Relaxed structures: MoSSe

Sheets with different numbers of (0001) layers were taken from layered MoSSe, stacked as in the bulk. Each sheet stands free in vacuum, and its atoms and in-plane lattice relaxed.

A sheet of MoSSe (P63mc), 5 layers, relaxed in PBE+D3(BJ) (GPAW):
15
Lattice="3.2111 0 0 -1.6056 2.7809 0 0 0 40.9811" pbc="T T F"
S 0 1.854 6.443
Mo 1.606 0.927 7.977
Se 0 1.854 9.687
S 1.606 0.927 12.648
Mo 0 1.854 14.179
Se 1.606 0.927 15.89
S 0 1.854 18.865
Mo 1.606 0.927 20.397
Se 0 1.854 22.108
S 1.606 0.927 25.083
Mo 0 1.854 26.615
Se 1.606 0.927 28.326
S 0 1.854 31.299
Mo 1.606 0.927 32.833
Se 0 1.854 34.546
